Relaxed structures: Ti4Si3Ge

The amount of As in Ti4Si3Ge was varied, by putting it in place of one Si atom (next to 2 Ge, 2 Si and 8 Ti) in cells of 32 and 16 atoms. In each cell the atoms and the lattice relaxed.

As substituting for Si (next to 2 Ge, 2 Si and 8 Ti) in Ti4Si3Ge (Fmmm), 8.33% As, relaxed in r2SCAN:
{"group": "C2/m", "cell": {"a": 17.033, "b": 7.462, "c": 8.898, "beta": 121.47}, "sites": [["As", "2d", 0, 0.5, 0.5], ["Ge", "4i", 0.1249, 0, 0.3842], ["Ge", "4i", 0.1263, 0.5, 0.8974], ["Si", "2a", 0, 0, 0], ["Si", "2b", 0, 0.5, 0], ["Si", "2c", 0, 0, 0.5], ["Si", "4i", 0.1246, 0, 0.8594], ["Si", "4i", 0.1263, 0.5, 0.3432], ["Si", "4i", 0.2495, 0.5, 0.25], ["Si", "4i", 0.2497, 0, 0.2474], ["Ti", "4e", 0.25, 0.25, 0], ["Ti", "4f", 0.25, 0.25, 0.5], ["Ti", "8j", 0.0002, 0.251, 0.2491], ["Ti", "8j", 0.1247, 0.2388, 0.1235], ["Ti", "8j", 0.1258, 0.258, 0.6258]]}

As substituting for Si (next to 2 Ge, 2 Si and 8 Ti) in Ti4Si3Ge (Fmmm), 8.33% As, relaxed in PBEsol:
{"group": "C2/m", "cell": {"a": 16.859, "b": 7.483, "c": 8.664, "beta": 120.9}, "sites": [["As", "2d", 0, 0.5, 0.5], ["Ge", "4i", 0.1248, 0, 0.3801], ["Ge", "4i", 0.1266, 0.5, 0.8918], ["Si", "2a", 0, 0, 0], ["Si", "2b", 0, 0.5, 0], ["Si", "2c", 0, 0, 0.5], ["Si", "4i", 0.1246, 0, 0.8675], ["Si", "4i", 0.1266, 0.5, 0.3543], ["Si", "4i", 0.2499, 0.5, 0.2504], ["Si", "4i", 0.25, 0, 0.2491], ["Ti", "4e", 0.25, 0.25, 0], ["Ti", "4f", 0.25, 0.25, 0.5], ["Ti", "8j", 0.0001, 0.2509, 0.2485], ["Ti", "8j", 0.125, 0.2426, 0.1244], ["Ti", "8j", 0.1256, 0.2546, 0.6257]]}

As substituting for Si (next to 2 Ge, 2 Si and 8 Ti) in Ti4Si3Ge (Fmmm), 16.7% As, relaxed in r2SCAN:
16
Lattice="-0.004 -3.6846 -4.5572 0.004 -3.6846 4.5572 -7.2763 0 -0.0068" pbc="T T T"
Ti -3.642 -3.685 -4.329
Ti -0.004 -3.685 -4.326
Si -3.64 -5.527 -2.051
Ti -1.813 -3.586 -2.054
As -3.64 -1.842 -2.051
Si -0.002 -5.527 -2.047
Ti -5.467 -3.586 -2.047
Si -0.002 -1.842 -2.047
Si -1.807 -5.527 -0.108
Ge -5.471 -5.527 -0.003
Ti -3.638 -3.685 0.228
Ti 0 -3.685 0.231
Ge -1.805 -1.842 0.459
Si -5.469 -1.842 0.564
Ti -5.463 -3.783 2.51
Ti -1.809 -3.783 2.503

As substituting for Si (next to 2 Ge, 2 Si and 8 Ti) in Ti4Si3Ge (Fmmm), 16.7% As, relaxed in PBEsol:
16
Lattice="-0.0036 -3.6857 -4.4725 0.0036 -3.6857 4.4725 -7.2192 0 -0.006" pbc="T T T"
Ti -3.613 -3.686 -4.249
Ti -0.003 -3.686 -4.245
Si -3.611 -5.529 -2.012
Si -0.002 -5.529 -2.009
Ti -5.422 -3.603 -2.01
Ti -1.8 -3.603 -2.014
As -3.611 -1.843 -2.012
Si -0.002 -1.843 -2.009
Ge -5.428 -5.529 0.036
Si -1.792 -5.529 -0.039
Ti -3.609 -3.686 0.224
Ti 0 -3.686 0.227
Ge -1.791 -1.843 0.412
Si -5.427 -1.843 0.487
Ti -5.418 -3.768 2.462
Ti -1.797 -3.768 2.458
